Orthorhombic TiNbW2N4 from first principles

The starting structure is that of WN (P-6m2), with 1/4 of the W replaced by Ti and 1/4 of the W replaced by Nb in one ordered arrangement.

We optimised the atoms and lattice with plane-wave r2SCAN in our DFT code, keeping the symmetry. For comparison we relaxed it with PBEsol (our DFT code).

Computing times, on virtual CPUs of a shared AMD EPYC server
Method | k-points | One run
r2SCAN (our DFT code) | 14×14×4 | 1.8 min on 1 CPU
PBEsol (our DFT code) | 14×14×4 | 72 s on 1 CPU
rSCAN (VASP) | 14×14×4 | not given
HSE06 (our DFT code) | 11×11×3 | 52 s on 4 CPUs
PBEsol+DMFT (w2dynamics) | 14×14×4 | not given
One run is the wall time to compute the 8-atom cell from scratch, at fixed geometry with those k-points, plus any analysis of its bands, orbitals and charges, which differs between methods. DMFT's k-points and times are for primitive cells, which can have fewer atoms, and one run covers its bands and all the iterations of its loop.

The resistivity is only the part that phonons cause in a perfect, ordered crystal, by the Boltzmann equation with harmonic phonons and no thermal expansion. In tests, half of 74 compounds measured 1.1 to 2 times r2SCAN's value, or 1.2 to 2.1 times PBEsol's, in part from their defects. A quarter measured more, carbides often several times as much, and a few about a third less than was computed. Spin-orbit coupling is left out, and can matter with W: in tests with Ta, W, Re, Ir and Pt, leaving it out put the resistivity 4 to 36% low. The mean over directions is the inverse of the mean conductivity, and is near a polycrystal's value.

The crystal is orthorhombic, Pmm2 (No. 25), with a = 2.832 Å, b = 2.889 Å, c = 9.977 Å. Its sites are N 1b (0, 1/2, 0.089), 1a (0, 0, 0.340), 1b (0, 1/2, 0.580), 1a (0, 0, 0.827); Ti 1d (1/2, 1/2, 0.253); Nb 1c (1/2, 0, 0.002); W 1c (1/2, 0, 0.497), 1d (1/2, 1/2, 0.745).

Property | Method and value
Formation energy (eV/atom) | r2SCAN gives −0.930, PBEsol gives −0.980
Volume per atom (Å³) | r2SCAN gives 10.20, PBEsol gives 10.04
Resistivity from phonons at 300 K (mean over directions), in μΩ cm | r2SCAN gives 69.1, PBEsol gives 55.7
Bulk modulus (GPa) | PBEsol gives 357

It has no band gap in r2SCAN. It has none in HSE06 either. Dynamical mean-field theory (PBEsol+DMFT in w2dynamics; U = 3.1 eV and J = 0.48 eV on Nb d; U = 4.6 eV and J = 0.57 eV on Ti d; a static U of 6 eV on N p) describes the paramagnet at 600 K. Such results depend on U and J, and some true Mott insulators stay metals. The paramagnet is a Fermi liquid. It has a mass enhancement of 1.0 and no large unscreened d moment.

At 0 K, r2SCAN finds no imaginary vibration in a supercell of 400 atoms.